Relaxed structures: NbRu6Al5

In NbRu6Al5, one Al atom in 10 (site 3 of 3) was replaced by Sn or Pb. All runs used one cell of 24 atoms, in which the atoms and the lattice relaxed.

NbRu6Al5 (C2/m), relaxed in r2SCAN:
{"group": "C2/m", "cell": {"a": 7.389, "b": 12.766, "c": 4.27, "beta": 125.28}, "sites": [["Al", "2d", 0, 0.5, 0.5], ["Al", "4g", 0, 0.3318, 0], ["Al", "4h", 0, 0.1649, 0.5], ["Nb", "2a", 0, 0, 0], ["Ru", "4i", 0.2425, 0.5, 0.2425], ["Ru", "8j", 0.2463, 0.3315, 0.7462]]}

NbRu6Al5 (C2/m), relaxed in PBEsol:
{"group": "C2/m", "cell": {"a": 7.368, "b": 12.727, "c": 4.256, "beta": 125.27}, "sites": [["Al", "2d", 0, 0.5, 0.5], ["Al", "4g", 0, 0.3317, 0], ["Al", "4h", 0, 0.1646, 0.5], ["Nb", "2a", 0, 0, 0], ["Ru", "4i", 0.2423, 0.5, 0.2423], ["Ru", "8j", 0.2463, 0.3315, 0.7462]]}

NbRu6Al5 (C2/m), relaxed in HSE06:
{"group": "C2/m", "cell": {"a": 7.362, "b": 12.708, "c": 4.257, "beta": 125.32}, "sites": [["Al", "2d", 0, 0.5, 0.5], ["Al", "4g", 0, 0.332, 0], ["Al", "4h", 0, 0.1643, 0.5], ["Nb", "2a", 0, 0, 0], ["Ru", "4i", 0.2434, 0.5, 0.2434], ["Ru", "8j", 0.2466, 0.3315, 0.7466]]}

NbRu6Al5 (started in C2/m), relaxed in HSEsol:
{"group": "Immm", "cell": {"a": 4.232, "b": 5.972, "c": 12.636}, "sites": [["Al", "2d", 0, 0.5, 0], ["Al", "4i", 0, 0, 0.332], ["Al", "4j", 0, 0.5, 0.3355], ["Nb", "2a", 0, 0, 0], ["Ru", "4h", 0, 0.2435, 0.5], ["Ru", "8l", 0, 0.2534, 0.1684]]}

Sn substituting for Al (site 3 of 3) in NbRu6Al5 (C2/m), 1 in 10, relaxed in r2SCAN:
24
Lattice="-2.148 -3.0339 -6.4246 2.148 3.0339 -6.4246 4.296 -6.0679 0" pbc="T T T"
Ru 4.326 -4.511 -10.681
Al 2.149 -3.015 -10.686
Ru 0.029 -1.562 -10.682
Ru 2.147 -4.552 -8.555
Ru 2.149 -1.5 -8.585
Al 0.027 -0.011 -8.577
Al 0 -3.034 -8.54
Al 4.296 -3.034 -8.539
Ru 4.296 -4.625 -6.46
Ru 4.296 -1.443 -6.46
Al 2.148 -6.068 -6.42
Ru 0 -4.591 -6.424
Nb -2.123 -3.042 -6.443
Nb 2.123 -3.026 -6.443
Ru 0 -1.476 -6.424
Al 2.148 0 -6.433
Ru 2.118 -4.591 -4.256
Al 0 -3.034 -4.304
Sn 4.296 -3.034 -4.319
Ru 2.119 -1.472 -4.257
Al -0.001 -0.019 -4.262
Al 2.12 -3.022 -2.152
Ru -0.001 -1.534 -2.161
Ru 4.297 -4.55 -2.13

Sn substituting for Al (site 3 of 3) in NbRu6Al5 (C2/m), 1 in 10, relaxed in PBEsol:
24
Lattice="-2.1406 -3.0248 -6.4045 2.1406 3.0248 -6.4045 4.2818 -6.0501 0" pbc="T T T"
Al 2.142 -3.01 -10.653
Ru 4.312 -4.497 -10.647
Ru 0.029 -1.558 -10.647
Ru 2.142 -1.496 -8.559
Al 0.026 -0.012 -8.552
Ru 2.141 -4.54 -8.527
Al 0 -3.025 -8.509
Al 4.282 -3.025 -8.508
Al 2.141 -6.05 -6.399
Ru 0 -4.579 -6.403
Ru 4.282 -4.613 -6.441
Nb -2.116 -3.033 -6.422
Nb 2.116 -3.017 -6.422
Ru 0 -1.471 -6.403
Ru 4.282 -1.437 -6.441
Al 2.141 0 -6.413
Al 0 -3.025 -4.294
Sn 4.282 -3.025 -4.309
Ru 2.111 -4.578 -4.243
Ru 2.112 -1.467 -4.243
Al -0.001 -0.015 -4.248
Ru -0.001 -1.529 -2.154
Ru 4.282 -4.535 -2.123
Al 2.115 -3.013 -2.147

Sn substituting for Al (site 3 of 3) in NbRu6Al5 (C2/m), 1 in 10, relaxed in HSE06:
24
Lattice="-2.1407 -3.0198 -6.3987 2.1407 3.0198 -6.3987 4.2816 -6.0397 0" pbc="T T T"
Ru 4.309 -4.492 -10.64
Al 2.141 -2.998 -10.645
Ru 0.027 -1.551 -10.64
Ru 2.14 -4.53 -8.521
Al 0 -3.02 -8.501
Al 4.282 -3.02 -8.496
Ru 2.142 -1.495 -8.549
Al 0.03 -0.01 -8.539
Al 2.141 -6.04 -6.395
Ru 0 -4.566 -6.398
Ru 4.282 -4.599 -6.431
Nb -2.115 -3.027 -6.418
Nb 2.115 -3.012 -6.418
Ru 0 -1.474 -6.398
Ru 4.281 -1.441 -6.431
Al 2.141 0 -6.406
Al 0 -3.02 -4.295
Sn 4.282 -3.02 -4.303
Ru 2.114 -4.567 -4.241
Ru 2.114 -1.469 -4.241
Al 0 -0.022 -4.246
Ru -0.001 -1.525 -2.15
Ru 4.282 -4.53 -2.122
Al 2.111 -3.01 -2.14

Pb substituting for Al (site 3 of 3) in NbRu6Al5 (C2/m), 1 in 10, relaxed in r2SCAN:
24
Lattice="-2.154 -3.043 -6.4406 2.154 3.043 -6.4406 4.3102 -6.0874 0" pbc="T T T"
Ru 4.356 -4.515 -10.706
Al 2.155 -3.012 -10.714
Ru 0.044 -1.579 -10.705
Ru 2.153 -4.555 -8.561
Al 0.001 -3.043 -8.558
Al 4.31 -3.044 -8.556
Ru 2.156 -1.508 -8.604
Al 0.043 -0.018 -8.594
Ru 4.312 -4.661 -6.495
Nb -2.124 -3.051 -6.464
Nb 2.125 -3.036 -6.464
Ru 4.307 -1.428 -6.495
Al 2.155 0 -6.452
Al 2.156 -6.087 -6.435
Ru -0.001 -4.6 -6.441
Ru 0.002 -1.487 -6.441
Ru 2.11 -4.617 -4.265
Al 0.001 -3.043 -4.314
Pb 4.31 -3.044 -4.34
Ru 2.111 -1.465 -4.264
Al 0 -0.032 -4.273
Al 2.112 -3.026 -2.153
Ru -0.001 -1.536 -2.163
Ru 4.312 -4.576 -2.12

Pb substituting for Al (site 3 of 3) in NbRu6Al5 (C2/m), 1 in 10, relaxed in PBEsol:
24
Lattice="-2.1464 -3.0336 -6.4199 2.1464 3.0336 -6.4199 4.2952 -6.069 0" pbc="T T T"
Ru 4.342 -4.5 -10.671
Al 2.148 -3.01 -10.679
Ru 0.045 -1.576 -10.67
Ru 2.149 -1.503 -8.577
Al 0.039 -0.019 -8.57
Ru 2.147 -4.542 -8.532
Al 0.001 -3.034 -8.526
Al 4.295 -3.035 -8.525
Ru 4.296 -4.648 -6.476
Ru 4.293 -1.422 -6.476
Al 2.148 -6.069 -6.413
Ru 0 -4.588 -6.419
Nb -2.117 -3.043 -6.442
Nb 2.118 -3.025 -6.442
Ru 0.002 -1.48 -6.419
Al 2.147 0 -6.431
Ru 2.101 -4.603 -4.251
Al 0.001 -3.034 -4.304
Pb 4.295 -3.035 -4.329
Al -0.001 -0.024 -4.259
Ru 2.102 -1.459 -4.25
Al 2.109 -3.016 -2.15
Ru -0.002 -1.531 -2.157
Ru 4.296 -4.561 -2.112

Pb substituting for Al (site 3 of 3) in NbRu6Al5 (C2/m), 1 in 10, relaxed in HSE06:
24
Lattice="-2.1463 -3.0284 -6.4135 2.1463 3.0284 -6.4135 4.2952 -6.0587 0" pbc="T T T"
Ru 4.336 -4.496 -10.663
Al 2.146 -2.992 -10.67
Ru 0.04 -1.567 -10.662
Ru 2.148 -1.502 -8.565
Al 0.047 -0.016 -8.554
Ru 2.146 -4.532 -8.527
Al 0.001 -3.029 -8.519
Al 4.295 -3.03 -8.512
Ru 4.297 -4.632 -6.463
Ru 4.292 -1.427 -6.463
Al 2.148 -6.058 -6.41
Ru -0.001 -4.574 -6.414
Nb -2.115 -3.036 -6.439
Nb 2.116 -3.022 -6.439
Ru 0.003 -1.484 -6.414
Al 2.147 0 -6.423
Al 0.001 -3.029 -4.303
Pb 4.295 -3.03 -4.32
Al 0.002 -0.037 -4.257
Ru 2.107 -4.592 -4.25
Ru 2.107 -1.462 -4.248
Ru -0.001 -1.528 -2.152
Ru 4.297 -4.556 -2.113
Al 2.101 -3.013 -2.141

Pb substituting for Al (site 3 of 3) in NbRu6Al5 (C2/m), 1 in 10, relaxed in HSEsol:
24
Lattice="-2.1332 -3.0113 -6.3751 2.1332 3.0113 -6.3751 4.2681 -6.0239 0" pbc="T T T"
Ru 4.307 -4.471 -10.6
Al 2.133 -2.977 -10.606
Ru 0.039 -1.558 -10.598
Ru 2.133 -4.508 -8.477
Al 0 -3.012 -8.469
Al 4.268 -3.012 -8.464
Ru 2.135 -1.493 -8.514
Al 0.045 -0.016 -8.504
Al 2.134 -6.024 -6.372
Ru 4.27 -4.605 -6.424
Ru -0.001 -4.548 -6.375
Nb -2.103 -3.019 -6.399
Nb 2.104 -3.004 -6.399
Ru 0.002 -1.475 -6.375
Ru 4.266 -1.42 -6.424
Al 2.134 0 -6.385
Al 0 -3.012 -4.275
Pb 4.268 -3.012 -4.293
Ru 2.095 -4.565 -4.225
Ru 2.095 -1.454 -4.223
Al 0.001 -0.035 -4.231
Ru 4.27 -4.528 -2.102
Al 2.089 -2.996 -2.129
Ru -0.001 -1.519 -2.139
